Relaxed structures: ZrOS

In ZrOS, every S atom was replaced by Se or Te. Each began in the structure of ZrOS, and the atoms and the lattice relaxed within its symmetry.

ZrOSe (I-4m2), unstable to distortion according to a learned potential, relaxed in PBEsol (VASP):
{"group": "I-4m2", "cell": {"a": 4.957, "c": 9.684}, "sites": [["O", "4e", 0, 0, 0.2147], ["Se", "4f", 0, 0.5, 0.0168], ["Zr", "2a", 0, 0, 0], ["Zr", "2d", 0, 0.5, 0.75]]}

ZrOTe (I-4m2), unstable to distortion according to a learned potential, relaxed in PBEsol (VASP):
{"group": "I-4m2", "cell": {"a": 5.308, "c": 9.174}, "sites": [["O", "4e", 0, 0, 0.2767], ["Te", "4f", 0, 0.5, 0.5549], ["Zr", "2b", 0, 0, 0.5], ["Zr", "2c", 0, 0.5, 0.25]]}

ZrOSe (I-4m2), held on the lattice of ZrOS, relaxed in PBEsol (VASP):
{"group": "I-4m2", "cell": {"a": 4.747, "c": 9.96}, "sites": [["O", "4e", 0, 0, 0.2136], ["Se", "4f", 0, 0.5, 0.0127], ["Zr", "2a", 0, 0, 0], ["Zr", "2d", 0, 0.5, 0.75]]}
